Relaxed structures: CsKNH5

In CsKNH5, every N atom was replaced by P or As. Each began in the structure of CsKNH5, and the atoms and the lattice relaxed within its symmetry.

CsKNH5 (Cm), relaxed in HSE06 (VASP):
{"group": "Cm", "cell": {"a": 9.704, "b": 4.202, "c": 7.601, "beta": 105.63}, "sites": [["Cs", "2a", 0.1761, 0.5, 0.5952], ["H", "2a", 0.2416, 0.5, 0.0282], ["H", "2a", 0.3313, 0, 0.4268], ["H", "2a", 0.4088, 0, 0.7065], ["H", "4b", 0.2741, 0.1946, 0.2279], ["K", "2a", 0.0162, 0, 0.978], ["N", "2a", 0.2578, 0, 0.3018]]}

CsKNH5 (Cm), relaxed in SCAN (VASP):
{"group": "Cm", "cell": {"a": 9.638, "b": 4.136, "c": 7.471, "beta": 107.03}, "sites": [["Cs", "2a", 0.1689, 0.5, 0.5849], ["H", "2a", 0.2451, 0.5, 0.0306], ["H", "2a", 0.3312, 0, 0.4347], ["H", "2a", 0.4066, 0, 0.7073], ["H", "4b", 0.2763, 0.1983, 0.2284], ["K", "2a", 0.0174, 0, 0.9753], ["N", "2a", 0.2584, 0, 0.3028]]}

CsKPH5 (Cm), relaxed in PBEsol (GPAW):
{"group": "Cm", "cell": {"a": 7.561, "b": 4.322, "c": 8.715, "beta": 90.55}, "sites": [["Cs", "2a", 0.1636, 0.5, 0.6212], ["H", "2a", 0.1695, 0.5, 0.1052], ["H", "2a", 0.3334, 0, 0.8064], ["H", "2a", 0.4927, 0, 0.2205], ["H", "4b", 0.2473, 0.2508, 0.2127], ["K", "2a", 0.4981, 0.5, 0.0019], ["P", "2a", 0.3281, 0, 0.3115]]}

CsKPH5 (Cm), relaxed in r2SCAN (VASP):
{"group": "Cm", "cell": {"a": 7.706, "b": 4.4, "c": 8.984, "beta": 90.53}, "sites": [["Cs", "2a", 0.1639, 0.5, 0.6279], ["H", "2a", 0.1673, 0.5, 0.0914], ["H", "2a", 0.3342, 0, 0.7983], ["H", "2a", 0.4875, 0, 0.2258], ["H", "4b", 0.2509, 0.2402, 0.2194], ["K", "2a", 0.4969, 0.5, 0.999], ["P", "2a", 0.3286, 0, 0.311]]}

CsKPH5 (Cm), relaxed in SCAN (VASP):
{"group": "Cm", "cell": {"a": 7.672, "b": 4.377, "c": 8.945, "beta": 90.55}, "sites": [["Cs", "2a", 0.1651, 0.5, 0.6288], ["H", "2a", 0.1681, 0.5, 0.0917], ["H", "2a", 0.3354, 0, 0.8004], ["H", "2a", 0.4873, 0, 0.2258], ["H", "4b", 0.2498, 0.2419, 0.2179], ["K", "2a", 0.4974, 0.5, 0.9996], ["P", "2a", 0.3273, 0, 0.3101]]}
